Relaxed structures from a DFT study of Ru on Sb's site in Sb2Te3 (R-3m)

They can include metastable forms and reference structures, such as a clean host or a free molecule. Learned potentials proposed many of the starting structures, and made any amorphous part.

A periodic cell (RuSb19Te30, charge -1), relaxed in r2SCAN+rVV10 with forces of up to 0.21 eV/Å left:
50
Lattice="10.7161 -3.7122 0 -4.2864 2.4748 -10.3073 0 14.8487 0" pbc="T T T"
Te -2.16 6.22 -10.271
Te 2.138 6.172 -10.291
Te 6.439 6.204 -10.281
Te 0.174 2.363 -10.161
Te 4.088 2.357 -10.154
Te 2.16 13.809 -10.175
Ru 2.111 1.222 -8.59
Sb 0.026 12.385 -8.354
Sb 4.281 12.385 -8.37
Sb -2.106 16.094 -8.351
Sb 6.378 1.229 -8.317
Sb -0.005 4.89 -8.323
Sb 4.274 4.908 -8.338
Sb 2.156 8.648 -8.303
Sb -2.118 8.66 -8.266
Sb 6.446 8.716 -8.278
Te 3.978 0.152 -6.955
Te 2.12 3.35 -6.944
Te 0.251 14.975 -6.948
Te -2.162 3.695 -6.592
Te 6.398 3.711 -6.617
Te 0.012 7.416 -6.584
Te 4.252 7.425 -6.613
Te -2.131 11.232 -6.574
Te 2.136 11.182 -6.639
Te 6.433 11.196 -6.594
Te 6.437 -1.214 -3.74
Te 4.3 2.49 -3.663
Te 6.435 6.185 -3.651
Te 0.016 9.861 -3.675
Te 4.292 9.886 -3.681
Te 8.618 9.892 -3.732
Te 2.179 13.646 -3.691
Te 0.066 2.487 -3.613
Te 8.588 2.462 -3.643
Te 2.119 6.14 -3.631
Sb 8.599 -2.485 -1.98
Sb 2.158 1.239 -1.959
Sb 6.433 1.247 -1.969
Sb 6.425 8.676 -2.023
Sb -0.009 12.367 -1.989
Sb 4.296 12.389 -2.022
Sb 4.251 4.947 -1.884
Sb -0.002 4.996 -1.907
Sb 8.552 4.971 -1.922
Sb 2.112 8.669 -1.917
Te 0 0.012 -0.044
Te 4.288 7.405 -0.005
Te 8.575 7.423 -0.015
Te 2.143 11.158 -0.014

A periodic cell (RuSb19Te30, charge +1), relaxed in r2SCAN+rVV10 with forces of up to 0.21 eV/Å left:
50
Lattice="10.7161 -3.7122 0 -4.2864 2.4748 -10.3073 0 14.8487 0" pbc="T T T"
Te -2.17 6.221 -10.273
Te 2.137 6.156 -10.294
Te 6.423 6.217 -10.257
Te -2.159 13.635 -10.3
Te 4.087 2.367 -10.165
Te 0.174 2.342 -10.131
Te 2.154 13.823 -10.134
Ru 2.12 1.223 -8.549
Sb 0.029 12.368 -8.365
Sb 4.278 12.356 -8.355
Sb 6.356 1.227 -8.316
Sb -0.062 4.904 -8.295
Sb 4.248 4.919 -8.285
Sb 2.142 8.637 -8.294
Sb 6.444 8.712 -8.258
Sb -2.118 16.101 -8.345
Sb -2.148 8.674 -8.246
Te 3.991 0.123 -6.93
Te 2.088 3.362 -6.922
Te 0.257 14.971 -6.941
Te -2.178 3.696 -6.575
Te 6.386 3.716 -6.593
Te -0.007 7.392 -6.576
Te 4.253 7.443 -6.576
Te 2.123 11.157 -6.634
Te 6.421 11.211 -6.571
Te -2.13 11.232 -6.549
Te 6.432 -1.213 -3.754
Te 8.626 9.864 -3.778
Te 4.278 2.494 -3.704
Te 8.581 2.457 -3.657
Te 6.428 6.172 -3.674
Te 0.016 9.852 -3.683
Te 4.29 9.892 -3.707
Te 2.209 13.625 -3.714
Te 0.046 2.518 -3.621
Te 2.121 6.168 -3.626
Sb 6.45 8.646 -2.087
Sb 8.609 -2.467 -2.001
Sb 2.156 1.252 -1.996
Sb 6.428 1.26 -2.003
Sb 0.017 12.368 -2.025
Sb 4.323 12.391 -2.028
Sb 4.259 4.95 -1.895
Sb 0.008 5.034 -1.891
Sb 8.562 4.969 -1.928
Sb 2.14 8.675 -1.926
Te -0.011 0.022 -0.043
Te 4.286 7.385 -0.002
Te 8.57 7.415 -0.011

A periodic cell (RuSb19Te30, charge +1, net moment 2 μB), relaxed in r2SCAN+rVV10 with forces of up to 0.22 eV/Å left:
50
Lattice="10.7161 -3.7122 0 -4.2864 2.4748 -10.3073 0 14.8487 0" pbc="T T T"
Te -2.174 6.219 -10.264
Te 2.134 6.165 -10.276
Te 6.44 6.2 -10.265
Te 0.179 2.35 -10.151
Te 2.154 13.818 -10.162
Te 4.092 2.366 -10.144
Ru 2.124 1.236 -8.584
Sb 0.031 12.372 -8.358
Sb 4.272 12.373 -8.374
Sb -2.128 16.094 -8.366
Sb 6.375 1.245 -8.323
Sb -0.026 4.912 -8.303
Sb 4.263 4.926 -8.294
Sb 2.153 8.65 -8.298
Sb 6.448 8.699 -8.275
Sb -2.13 8.681 -8.25
Te 0.248 14.981 -6.955
Te 3.985 0.14 -6.938
Te 2.098 3.361 -6.911
Te -2.176 3.688 -6.613
Te 6.388 3.71 -6.61
Te 0.016 7.402 -6.579
Te 4.265 7.448 -6.589
Te -2.136 11.234 -6.563
Te 2.137 11.175 -6.637
Te 6.437 11.205 -6.607
Te 8.634 9.889 -3.753
Te 6.43 -1.201 -3.746
Te 4.289 2.487 -3.66
Te 6.436 6.173 -3.663
Te 0.009 9.855 -3.674
Te 4.312 9.876 -3.708
Te 2.173 13.628 -3.701
Te 0.062 2.5 -3.629
Te 8.572 2.463 -3.644
Te 2.141 6.142 -3.624
Sb 6.455 8.648 -2.062
Sb 8.591 -2.471 -2.009
Sb 2.14 1.243 -1.981
Sb 6.425 1.251 -1.994
Sb 0.012 12.357 -1.993
Sb 4.311 12.369 -2.04
Sb 0.019 5.014 -1.908
Sb 4.273 4.958 -1.87
Sb 8.565 4.968 -1.925
Sb 2.133 8.66 -1.932
Te -0.013 0.016 -0.034
Te 4.282 7.397 0
Te 8.57 7.419 -0.006
Te 2.15 11.152 -0.009

A periodic cell (RuSb19Te30, net moment 1 μB), relaxed in r2SCAN+rVV10 with forces of up to 0.17 eV/Å left:
50
Lattice="10.7161 -3.7122 0 -4.2864 2.4748 -10.3073 0 14.8487 0" pbc="T T T"
Te -2.163 6.216 -10.28
Te 2.142 6.165 -10.3
Te 6.433 6.205 -10.277
Te 0.178 2.352 -10.152
Te 4.088 2.363 -10.165
Te 2.155 13.814 -10.168
Ru 2.122 1.218 -8.576
Sb 0.03 12.379 -8.366
Sb 4.28 12.375 -8.379
Sb -2.114 16.097 -8.353
Sb 6.367 1.232 -8.323
Sb -0.037 4.899 -8.322
Sb 4.266 4.91 -8.317
Sb 2.151 8.644 -8.302
Sb -2.129 8.666 -8.264
Sb 6.448 8.712 -8.276
Te 3.99 0.138 -6.943
Te 2.103 3.357 -6.947
Te 0.252 14.978 -6.948
Te -2.168 3.696 -6.592
Te 6.393 3.712 -6.611
Te 0.005 7.399 -6.591
Te 4.256 7.432 -6.604
Te -2.129 11.23 -6.57
Te 2.13 11.168 -6.646
Te 6.42 11.205 -6.595
Te 6.436 -1.207 -3.755
Te 8.623 9.882 -3.759
Te 4.293 2.493 -3.687
Te 8.588 2.458 -3.656
Te 6.436 6.177 -3.668
Te 0.016 9.861 -3.682
Te 4.29 9.889 -3.702
Te 2.192 13.633 -3.712
Te 0.057 2.5 -3.627
Te 2.126 6.15 -3.633
Sb 6.439 8.658 -2.065
Sb 8.605 -2.475 -1.999
Sb 2.158 1.244 -1.991
Sb 6.434 1.253 -1.986
Sb 0.004 12.368 -2.009
Sb 4.308 12.39 -2.04
Sb 4.262 4.949 -1.891
Sb 0.006 5.017 -1.911
Sb 8.562 4.967 -1.931
Sb 2.126 8.672 -1.928
Te -0.004 0.019 -0.049
Te 4.289 7.396 -0.011
Te 8.572 7.42 -0.022
Te 2.138 11.158 -0.013

A periodic cell (RuSb19Te30, charge +2, net moment 1 μB), relaxed in r2SCAN+rVV10 with forces of up to 0.19 eV/Å left:
50
Lattice="10.7161 -3.7122 0 -4.2864 2.4748 -10.3073 0 14.8487 0" pbc="T T T"
Te -2.185 6.227 -10.265
Te 2.127 6.17 -10.271
Te 6.427 6.218 -10.255
Te -0.012 9.874 -10.302
Te -2.149 13.64 -10.305
Te 0.174 2.354 -10.133
Te 4.079 2.375 -10.133
Te 2.152 13.838 -10.135
Ru 2.111 1.242 -8.56
Sb 0.022 12.383 -8.355
Sb 4.266 12.371 -8.361
Sb -2.131 16.104 -8.355
Sb 6.363 1.247 -8.314
Sb -0.049 4.92 -8.292
Sb 4.251 4.937 -8.263
Sb 2.14 8.655 -8.282
Sb 6.444 8.712 -8.264
Sb -2.146 8.695 -8.241
Te 3.982 0.14 -6.935
Te 2.081 3.375 -6.906
Te 0.253 14.986 -6.93
Te -2.183 3.695 -6.596
Te 6.382 3.719 -6.591
Te -0.003 7.405 -6.568
Te 4.267 7.475 -6.564
Te 2.127 11.181 -6.625
Te 6.437 11.217 -6.589
Te -2.14 11.246 -6.546
Te 6.419 -1.189 -3.751
Te 8.637 9.88 -3.776
Te 4.273 2.498 -3.679
Te 8.561 2.471 -3.651
Te 6.427 6.176 -3.671
Te 0.004 9.859 -3.68
Te 4.307 9.887 -3.723
Te 2.187 13.627 -3.709
Te 0.049 2.523 -3.625
Te 2.133 6.165 -3.62
Sb 6.461 8.645 -2.095
Sb 8.587 -2.456 -2.017
Sb 2.139 1.256 -1.994
Sb 6.415 1.267 -2.004
Sb 0.019 12.366 -2.007
Sb 4.321 12.379 -2.039
Sb 0.014 5.036 -1.9
Sb 4.269 4.963 -1.869
Sb 8.566 4.976 -1.933
Sb 2.139 8.669 -1.932
Te 10.694 -3.682 -0.033
Te 8.564 7.425 0

A periodic cell (RuSb19Te30, charge +2, net moment 3 μB), relaxed in r2SCAN+rVV10 with forces of up to 0.17 eV/Å left:
50
Lattice="10.7161 -3.7122 0 -4.2864 2.4748 -10.3073 0 14.8487 0" pbc="T T T"
Te -2.183 6.223 -10.269
Te 2.128 6.174 -10.273
Te 6.426 6.212 -10.254
Te 0.006 9.909 -10.305
Te 0.183 2.352 -10.161
Te 2.142 13.828 -10.171
Te 4.081 2.387 -10.105
Ru 2.127 1.211 -8.621
Sb 4.262 12.371 -8.351
Sb 6.378 1.242 -8.305
Sb -0.036 4.913 -8.313
Sb 4.263 4.949 -8.279
Sb 2.143 8.65 -8.292
Sb -2.134 8.674 -8.266
Sb 6.43 8.707 -8.276
Sb 0.018 12.385 -8.331
Sb -2.135 16.105 -8.343
Te 3.983 0.147 -6.928
Te 2.09 3.351 -6.931
Te 0.254 15.003 -6.936
Te -2.171 3.692 -6.593
Te 6.397 3.719 -6.603
Te 0.005 7.393 -6.592
Te 4.254 7.464 -6.573
Te -2.147 11.22 -6.581
Te 2.118 11.178 -6.628
Te 6.413 11.211 -6.595
Te 6.431 -1.205 -3.746
Te 4.308 2.491 -3.659
Te 6.439 6.203 -3.657
Te -0.008 9.874 -3.659
Te 4.289 9.879 -3.706
Te 8.636 9.959 -3.731
Te 2.167 13.63 -3.702
Te 0.055 2.519 -3.626
Te 8.574 2.485 -3.645
Te 2.122 6.161 -3.621
Sb 6.44 8.662 -2.063
Sb 8.595 -2.447 -2.007
Sb 2.131 1.231 -1.977
Sb 6.425 1.25 -2.003
Sb 0.006 12.369 -1.98
Sb 4.292 12.375 -2.041
Sb 0.009 5.03 -1.903
Sb 4.261 4.956 -1.866
Sb 8.557 4.982 -1.915
Sb 2.119 8.681 -1.919
Te -0.012 0.024 -0.03
Te 8.565 7.432 -0.001
Te 2.144 11.171 -0.006

A periodic cell (RuSb37Te57, charge -1), relaxed in r2SCAN+rVV10:
95
Lattice="-4.2864 9.8991 -10.3073 -15.0026 3.7122 0 -4.2864 12.3739 10.3073" pbc="T T T"
Te -4.288 9.901 -10.303
Sb -17.157 12.363 -8.336
Sb -12.868 12.373 -8.344
Sb -8.586 12.361 -8.348
Te -4.293 7.411 -6.664
Te -15 11.136 -6.66
Te -10.709 11.127 -6.666
Te -6.441 11.132 -6.666
Te -17.152 14.842 -6.657
Te -12.849 14.855 -6.664
Te -8.576 14.861 -6.667
Te -10.707 6.181 -3.65
Te -12.864 17.299 -3.695
Te -6.41 6.197 -3.62
Te -17.144 9.904 -3.645
Te -12.852 9.899 -3.643
Te -8.546 9.894 -3.623
Te -4.291 9.9 -3.633
Te -15.018 13.597 -3.628
Te -10.668 13.589 -3.624
Te -6.425 13.609 -3.634
Te -17.165 17.301 -3.627
Te -8.565 17.325 -3.646
Sb -12.851 4.948 -1.979
Sb -8.551 4.955 -1.957
Sb -4.257 4.972 -1.961
Sb -14.978 8.659 -1.965
Sb -10.694 8.662 -1.959
Sb -17.134 12.368 -1.953
Sb -8.566 12.383 -1.987
Sb -15.01 16.068 -1.973
Sb -17.14 19.804 -1.96
Sb -12.863 19.798 -1.982
Sb -8.576 19.803 -1.982
Sb -6.397 8.674 -1.918
Sb -12.844 12.356 -1.918
Sb -19.291 16.081 -1.941
Sb -10.7 16.086 -1.923
Sb -6.42 16.101 -1.949
Te -10.716 3.709 0.003
Te -6.428 3.701 -0.018
Te -2.137 3.697 -0.016
Te -12.856 7.414 -0.005
Te -8.573 7.417 -0.004
Te -14.996 11.122 -0.015
Te -10.72 11.133 -0.015
Te -12.849 14.841 -0.006
Te -8.583 14.84 -0.004
Te -19.291 18.557 -0.007
Te -14.998 18.569 -0.019
Te -10.715 18.556 0.006
Te -21.438 22.27 0.006
Te -17.151 22.268 -0.002
Te -12.866 22.258 -0.001
Te -17.32 14.737 0.141
Te -4.289 7.639 0.17
Te -6.232 11.004 0.174
Ru -4.276 9.893 1.73
Sb -6.419 6.196 1.947
Sb -17.178 9.911 1.95
Sb -15.02 6.187 1.97
Sb -10.717 6.181 1.974
Sb -12.866 9.881 1.983
Sb -8.542 9.89 1.952
Sb -6.42 13.547 1.957
Sb -15.048 13.586 1.967
Sb -10.744 13.584 1.977
Sb -17.187 17.283 1.956
Sb -12.889 17.302 1.957
Sb -8.582 17.292 1.969
Sb -19.319 21.006 1.979
Sb -15.039 21.001 1.967
Sb -10.737 21.015 1.961
Te -6.138 8.804 3.347
Te -17.428 12.515 3.329
Te -19.291 15.738 3.339
Te -10.696 8.652 3.644
Te -8.559 12.355 3.647
Te -15.028 16.062 3.635
Te -10.731 16.076 3.644
Te -12.869 19.778 3.642
Te -15.009 8.687 3.652
Te -12.881 12.347 3.668
Te -6.415 16.058 3.66
Te -17.171 19.773 3.664
Te -17.155 14.84 6.648
Te -15.018 11.143 6.667
Te -10.717 11.139 6.652
Te -6.423 11.151 6.654
Te -12.863 14.847 6.661
Te -8.572 14.907 6.7
Te -19.29 18.537 6.657
Sb -15.005 13.619 8.336
Sb -10.724 13.626 8.366
Sb -6.408 13.626 8.377

A periodic cell (RuSb37Te57, charge +1, net moment 2 μB), relaxed in r2SCAN+rVV10:
95
Lattice="-4.2864 9.8991 -10.3073 -15.0026 3.7122 0 -4.2864 12.3739 10.3073" pbc="T T T"
Te -4.287 9.901 -10.294
Sb -8.582 12.353 -8.352
Sb -17.155 12.364 -8.333
Sb -12.874 12.361 -8.343
Te -4.277 7.414 -6.659
Te -14.987 11.135 -6.659
Te -10.711 11.119 -6.662
Te -6.423 11.134 -6.666
Te -17.152 14.849 -6.655
Te -12.84 14.849 -6.661
Te -8.568 14.854 -6.67
Te -12.839 17.322 -3.706
Te -10.705 6.186 -3.634
Te -6.42 6.205 -3.618
Te -17.129 9.913 -3.647
Te -12.835 9.894 -3.625
Te -8.548 9.891 -3.619
Te -4.299 9.895 -3.62
Te -15.007 13.597 -3.631
Te -10.693 13.6 -3.617
Te -6.408 13.608 -3.631
Te -17.173 17.312 -3.635
Te -8.558 17.322 -3.631
Sb -4.27 4.921 -1.995
Sb -12.838 4.959 -1.959
Sb -14.966 8.654 -1.952
Sb -17.127 12.362 -1.976
Sb -8.592 12.402 -2.003
Sb -14.974 16.1 -2.002
Sb -12.845 19.815 -1.973
Sb -8.556 19.813 -1.968
Sb -8.56 4.952 -1.936
Sb -10.7 8.656 -1.937
Sb -6.426 8.664 -1.919
Sb -12.844 12.34 -1.89
Sb -19.296 16.095 -1.949
Sb -10.677 16.102 -1.903
Sb -6.411 16.12 -1.939
Sb -17.147 19.818 -1.941
Te -10.712 3.717 0.016
Te -6.415 3.714 -0.004
Te -2.142 3.698 -0.009
Te -12.851 7.422 0.006
Te -8.569 7.418 0.017
Te -14.995 11.125 -0.001
Te -10.708 11.142 0.001
Te -12.846 14.845 -0.001
Te -8.58 14.844 0.003
Te -19.289 18.561 0.004
Te -14.999 18.565 -0.008
Te -10.719 18.556 0.013
Te -21.435 22.272 0.016
Te -17.149 22.274 0.001
Te -12.866 22.261 0.013
Te -17.329 14.732 0.136
Te -4.289 7.655 0.177
Te -6.223 11.007 0.186
Ru -4.276 9.889 1.693
Sb -17.158 17.305 1.947
Sb -15.022 6.189 1.961
Sb -10.73 6.176 1.977
Sb -6.429 6.181 1.955
Sb -17.177 9.901 1.954
Sb -12.872 9.882 1.978
Sb -8.571 9.887 1.965
Sb -15.023 13.598 1.955
Sb -10.735 13.601 1.971
Sb -6.426 13.568 1.97
Sb -12.872 17.315 1.96
Sb -8.584 17.296 1.97
Sb -19.319 21.009 1.984
Sb -15.018 21.015 1.971
Sb -10.726 21.022 1.972
Te -17.418 12.522 3.342
Te -19.284 15.749 3.344
Te -6.159 8.809 3.377
Te -15.013 8.693 3.649
Te -8.562 12.362 3.645
Te -15.023 16.067 3.625
Te -12.864 19.788 3.648
Te -10.697 8.66 3.654
Te -12.894 12.362 3.655
Te -10.728 16.085 3.653
Te -6.412 16.063 3.669
Te -17.17 19.746 3.657
Te -10.724 11.145 6.663
Te -15.014 11.163 6.681
Te -6.421 11.15 6.659
Te -17.157 14.853 6.665
Te -12.86 14.859 6.676
Te -8.576 14.885 6.69
Te -19.291 18.548 6.671
Sb -14.996 13.633 8.356
Sb -10.736 13.611 8.387
Sb -6.393 13.627 8.387

A periodic cell (RuSb37Te57, net moment 1 μB), relaxed in r2SCAN+rVV10:
95
Lattice="-4.2864 9.8991 -10.3073 -15.0026 3.7122 0 -4.2864 12.3739 10.3073" pbc="T T T"
Te -19.286 13.611 -10.299
Sb -17.157 12.359 -8.327
Sb -12.866 12.372 -8.335
Sb -8.582 12.358 -8.341
Te -4.288 7.406 -6.656
Te -14.995 11.135 -6.654
Te -10.707 11.126 -6.66
Te -6.427 11.131 -6.659
Te -17.147 14.841 -6.65
Te -12.846 14.853 -6.661
Te -8.568 14.852 -6.657
Te -12.854 17.309 -3.692
Te -10.703 6.18 -3.642
Te -6.411 6.191 -3.614
Te -17.133 9.891 -3.643
Te -12.836 9.891 -3.631
Te -8.539 9.887 -3.624
Te -4.297 9.903 -3.626
Te -15.002 13.595 -3.63
Te -10.684 13.598 -3.62
Te -6.408 13.607 -3.633
Te -17.175 17.3 -3.629
Te -8.553 17.318 -3.64
Sb -12.843 4.949 -1.969
Sb -4.254 4.955 -1.96
Sb -14.972 8.645 -1.961
Sb -17.132 12.357 -1.96
Sb -8.58 12.389 -1.999
Sb -14.996 16.077 -1.978
Sb -12.856 19.808 -1.971
Sb -8.562 19.808 -1.97
Sb -8.554 4.947 -1.946
Sb -10.688 8.652 -1.946
Sb -6.403 8.659 -1.924
Sb -12.851 12.348 -1.914
Sb -19.293 16.088 -1.946
Sb -10.686 16.1 -1.919
Sb -6.408 16.11 -1.941
Sb -17.139 19.809 -1.942
Te -10.713 3.708 0.014
Te -6.421 3.7 -0.009
Te -2.135 3.695 -0.009
Te -12.849 7.416 0.003
Te -8.566 7.41 0.011
Te -14.997 11.121 -0.008
Te -10.706 11.137 0.001
Te -12.852 14.844 0.002
Te -8.583 14.837 -0.001
Te -19.287 18.558 0.003
Te -14.998 18.566 -0.013
Te -10.715 18.555 0.014
Te -21.436 22.269 0.015
Te -17.152 22.268 0.003
Te -12.862 22.26 0.007
Te -17.325 14.739 0.135
Te -4.286 7.639 0.163
Te -6.224 10.996 0.187
Ru -4.276 9.895 1.708
Sb -17.186 9.905 1.942
Sb -15.017 6.184 1.977
Sb -10.717 6.169 1.976
Sb -6.413 6.19 1.952
Sb -12.872 9.879 1.981
Sb -8.562 9.887 1.964
Sb -15.036 13.599 1.953
Sb -10.734 13.602 1.976
Sb -6.421 13.561 1.966
Sb -17.182 17.292 1.97
Sb -12.885 17.315 1.969
Sb -8.581 17.294 1.976
Sb -19.309 21.009 1.987
Sb -15.031 21.007 1.975
Sb -10.728 21.019 1.969
Te -17.421 12.523 3.336
Te -19.299 15.741 3.346
Te -6.148 8.81 3.36
Te -15.013 8.691 3.649
Te -8.564 12.362 3.645
Te -15.027 16.063 3.641
Te -10.696 8.655 3.652
Te -12.898 12.36 3.655
Te -10.731 16.087 3.657
Te -6.411 16.054 3.666
Te -17.165 19.778 3.673
Te -12.866 19.788 3.651
Te -15.015 11.149 6.675
Te -10.724 11.139 6.659
Te -6.417 11.151 6.664
Te -17.157 14.845 6.657
Te -12.865 14.847 6.668
Te -8.572 14.903 6.705
Te -19.287 18.532 6.665
Sb -15 13.621 8.343
Sb -10.722 13.623 8.372
Sb -6.403 13.617 8.38

A periodic cell (RuSb37Te57, charge -1), relaxed in r2SCAN+rVV10 with forces of up to 0.17 eV/Å left:
95
Lattice="-4.2864 9.8991 -10.3073 -15.0026 3.7122 0 -4.2864 12.3739 10.3073" pbc="T T T"
Te -4.287 9.897 -10.302
Sb -17.14 12.37 -8.32
Sb -12.854 12.387 -8.325
Sb -8.576 12.37 -8.33
Te -4.289 7.413 -6.63
Te -15.002 11.136 -6.622
Te -10.712 11.128 -6.629
Te -6.436 11.138 -6.63
Te -17.154 14.847 -6.617
Te -12.848 14.871 -6.612
Te -8.564 14.869 -6.634
Te -10.71 6.177 -3.678
Te -6.419 6.193 -3.66
Te -17.147 9.9 -3.669
Te -12.852 9.889 -3.68
Te -8.554 9.889 -3.662
Te -4.288 9.893 -3.658
Te -15.003 13.596 -3.666
Te -10.679 13.59 -3.66
Te -6.424 13.6 -3.668
Te -17.157 17.305 -3.67
Te -12.869 17.302 -3.67
Te -8.584 17.326 -3.688
Sb -12.862 4.938 -1.988
Sb -8.568 4.946 -1.963
Sb -4.277 4.946 -1.995
Sb -14.992 8.642 -1.982
Sb -10.711 8.655 -1.97
Sb -8.573 12.371 -2.003
Sb -14.985 16.079 -2.017
Sb -6.446 16.094 -1.978
Sb -17.152 19.802 -1.986
Sb -12.881 19.799 -1.975
Sb -8.592 19.792 -2.005
Sb -6.413 8.663 -1.933
Sb -12.845 12.343 -1.932
Sb -17.136 12.376 -1.949
Sb -19.287 16.072 -1.946
Sb -10.7 16.067 -1.919
Te -10.713 3.708 0.008
Te -6.427 3.701 -0.015
Te -2.142 3.689 -0.023
Te -12.856 7.416 -0.001
Te -8.575 7.416 0.001
Te -14.99 11.117 -0.019
Te -10.719 11.136 -0.016
Te -12.85 14.844 -0.018
Te -8.582 14.835 -0.009
Te -19.294 18.563 -0.014
Te -15.003 18.562 -0.027
Te -10.716 18.552 0.004
Te -21.436 22.269 0.006
Te -17.155 22.275 -0.005
Te -12.868 22.264 0.007
Te -4.286 7.638 0.161
Te -6.228 11.013 0.182
Te -17.344 14.728 0.164
Ru -4.28 9.875 1.759
Sb -15.006 6.197 1.98
Sb -10.707 6.191 2.005
Sb -6.401 6.224 1.966
Sb -17.164 9.926 1.97
Sb -12.843 9.892 2.002
Sb -8.531 9.893 1.974
Sb -15.042 13.595 1.963
Sb -10.731 13.592 1.985
Sb -6.407 13.568 1.97
Sb -17.174 17.286 1.954
Sb -12.879 17.307 1.966
Sb -8.57 17.299 1.975
Sb -19.305 21.015 1.994
Sb -15.032 21.009 1.974
Sb -10.719 21.029 1.979
Te -19.287 15.747 3.344
Te -6.148 8.826 3.368
Te -17.417 12.528 3.37
Te -10.689 8.649 3.703
Te -15.003 8.69 3.689
Te -12.887 12.356 3.696
Te -8.553 12.359 3.678
Te -15.033 16.061 3.66
Te -10.728 16.077 3.673
Te -6.412 16.062 3.693
Te -17.174 19.765 3.69
Te -12.872 19.784 3.667
Te -15.031 11.147 6.617
Te -10.715 11.139 6.62
Te -6.43 11.119 6.612
Te -17.158 14.843 6.605
Te -12.865 14.846 6.63
Te -19.285 18.522 6.619
Te -8.571 14.882 6.658
Sb -15.023 13.613 8.317
Sb -10.738 13.623 8.364
Sb -6.42 13.603 8.357

A periodic cell (RuSb19Te30, charge +1), relaxed in HSE06:
50
Lattice="10.7161 -3.7122 0 -4.2864 2.4748 -10.3073 0 14.8487 0" pbc="T T T"
Te -2.17 6.217 -10.281
Te 2.133 6.171 -10.28
Te -4.276 9.912 -10.282
Te 0.194 2.347 -10.136
Te 4.08 2.355 -10.123
Te 2.159 13.832 -10.147
Ru 2.123 1.241 -8.622
Sb 0.034 12.383 -8.365
Sb 4.267 12.384 -8.386
Sb -2.119 16.096 -8.379
Sb 6.366 1.237 -8.335
Sb -0.019 4.899 -8.315
Sb 4.261 4.912 -8.302
Sb 2.155 8.645 -8.304
Sb -2.125 8.674 -8.279
Sb 6.451 8.695 -8.29
Te 3.967 0.144 -7.008
Te 2.103 3.36 -6.98
Te 0.265 14.987 -7.022
Te 2.139 11.183 -6.675
Te -2.176 3.679 -6.648
Te 6.394 3.703 -6.649
Te 0.008 7.409 -6.617
Te 4.272 7.452 -6.623
Te -2.137 11.223 -6.605
Te 6.442 11.189 -6.649
Te 6.442 -1.214 -3.701
Te 4.307 9.89 -3.675
Te 8.612 9.878 -3.699
Te 2.181 13.61 -3.656
Te 0.06 2.49 -3.577
Te 4.301 2.485 -3.605
Te 8.569 2.466 -3.61
Te 2.122 6.158 -3.568
Te 6.44 6.199 -3.617
Te 0.003 9.861 -3.633
Sb 8.589 -2.483 -1.986
Sb 2.141 1.239 -1.98
Sb 6.429 1.246 -1.989
Sb 6.444 8.651 -2.045
Sb 0.009 12.359 -1.976
Sb 4.318 12.372 -2.019
Sb 0.018 5.021 -1.898
Sb 8.569 4.974 -1.908
Sb 2.131 8.674 -1.913
Sb 4.271 4.971 -1.844
Te 10.698 -3.699 -0.031
Te 4.279 7.396 -0.001
Te 8.57 7.42 -0.008
Te 2.143 11.149 -0.011

A periodic cell (RuSb19Te30, net moment 1 μB), relaxed in HSE06:
50
Lattice="10.7161 -3.7122 0 -4.2864 2.4748 -10.3073 0 14.8487 0" pbc="T T T"
Te -2.153 6.216 -10.292
Te 2.141 6.169 -10.306
Te 6.433 6.204 -10.294
Te 4.082 2.361 -10.153
Te 2.158 13.828 -10.153
Te 0.186 2.352 -10.142
Ru 2.12 1.219 -8.612
Sb 0.039 12.388 -8.378
Sb 4.278 12.383 -8.391
Sb -2.096 16.097 -8.364
Sb 6.355 1.227 -8.34
Sb -0.033 4.886 -8.329
Sb 4.261 4.9 -8.327
Sb 2.152 8.642 -8.314
Sb -2.127 8.662 -8.291
Sb 6.451 8.707 -8.288
Te 3.98 0.145 -7.007
Te 2.11 3.353 -7.013
Te 0.262 14.979 -7.009
Te 6.395 3.707 -6.652
Te 2.134 11.173 -6.685
Te -2.169 3.69 -6.626
Te 0.002 7.405 -6.632
Te 4.256 7.433 -6.641
Te -2.131 11.218 -6.615
Te 6.419 11.188 -6.638
Te 6.45 -1.221 -3.707
Te 4.29 9.9 -3.666
Te 8.602 9.879 -3.702
Te 2.193 13.616 -3.662
Te 0.05 2.49 -3.575
Te 4.302 2.491 -3.634
Te 8.589 2.457 -3.622
Te 2.11 6.163 -3.58
Te 6.438 6.202 -3.624
Te 0.012 9.868 -3.641
Sb 8.607 -2.481 -1.969
Sb 2.157 1.247 -1.99
Sb 6.439 1.25 -1.98
Sb 6.432 8.658 -2.048
Sb -0.002 12.368 -1.991
Sb 4.318 12.392 -2.019
Sb 0.007 5.025 -1.899
Sb 4.255 4.96 -1.869
Sb 8.565 4.973 -1.914
Sb 2.126 8.686 -1.911
Te -0.009 0.017 -0.048
Te 4.282 7.396 -0.013
Te 8.573 7.419 -0.022
Te 2.132 11.152 -0.012
